Relaxed structures: CoNi7Al8

Biaxial strain was applied to CoNi7Al8 in the (001) plane. Positive strain is tensile. The atoms and the rest of the lattice relaxed, so that the only stress is the imposed one.

CoNi7Al8 (Pmmm), -1% biaxial strain in the (001) plane, spin-polarized, relaxed in PBE (VASP):
{"group": "Pmmm", "cell": {"a": 2.883, "b": 5.674, "c": 11.716}, "sites": [["Al", "4v", 0.5, 0.2478, 0.3763], ["Al", "4v", 0.5, 0.2501, 0.1253], ["Co", "1c", 0, 0, 0.5], ["Ni", "1a", 0, 0, 0], ["Ni", "1e", 0, 0.5, 0], ["Ni", "1g", 0, 0.5, 0.5], ["Ni", "2q", 0, 0, 0.251], ["Ni", "2r", 0, 0.5, 0.2511]]}

CoNi7Al8 (Pmmm), -0.5% biaxial strain in the (001) plane, spin-polarized, relaxed in PBE (VASP):
{"group": "Pmmm", "cell": {"a": 2.898, "b": 5.702, "c": 11.63}, "sites": [["Al", "4v", 0.5, 0.2477, 0.3762], ["Al", "4v", 0.5, 0.2501, 0.1253], ["Co", "1c", 0, 0, 0.5], ["Ni", "1a", 0, 0, 0], ["Ni", "1e", 0, 0.5, 0], ["Ni", "1g", 0, 0.5, 0.5], ["Ni", "2q", 0, 0, 0.2509], ["Ni", "2r", 0, 0.5, 0.2512]]}

CoNi7Al8 (Pmmm), +0.5% biaxial strain in the (001) plane, spin-polarized, relaxed in PBE (VASP):
{"group": "Pmmm", "cell": {"a": 2.927, "b": 5.76, "c": 11.478}, "sites": [["Al", "4v", 0.5, 0.2474, 0.3761], ["Al", "4v", 0.5, 0.2502, 0.1252], ["Co", "1c", 0, 0, 0.5], ["Ni", "1a", 0, 0, 0], ["Ni", "1e", 0, 0.5, 0], ["Ni", "1g", 0, 0.5, 0.5], ["Ni", "2q", 0, 0, 0.2506], ["Ni", "2r", 0, 0.5, 0.2514]]}

CoNi7Al8 (Pmmm), +1% biaxial strain in the (001) plane, spin-polarized, relaxed in PBE (VASP):
{"group": "Pmmm", "cell": {"a": 2.942, "b": 5.788, "c": 11.414}, "sites": [["Al", "4v", 0.5, 0.2473, 0.376], ["Al", "4v", 0.5, 0.2503, 0.1252], ["Co", "1c", 0, 0, 0.5], ["Ni", "1a", 0, 0, 0], ["Ni", "1e", 0, 0.5, 0], ["Ni", "1g", 0, 0.5, 0.5], ["Ni", "2q", 0, 0, 0.2504], ["Ni", "2r", 0, 0.5, 0.2514]]}

CoNi7Al8 (Pmmm), +1% biaxial strain in the (001) plane, other dimensions held, spin-polarized, relaxed in PBE (VASP):
{"group": "Pmmm", "cell": {"a": 2.942, "b": 5.788, "c": 11.549}, "sites": [["Al", "4v", 0.5, 0.2473, 0.3761], ["Al", "4v", 0.5, 0.2502, 0.1252], ["Co", "1c", 0, 0, 0.5], ["Ni", "1a", 0, 0, 0], ["Ni", "1e", 0, 0.5, 0], ["Ni", "1g", 0, 0.5, 0.5], ["Ni", "2q", 0, 0, 0.2506], ["Ni", "2r", 0, 0.5, 0.2514]]}
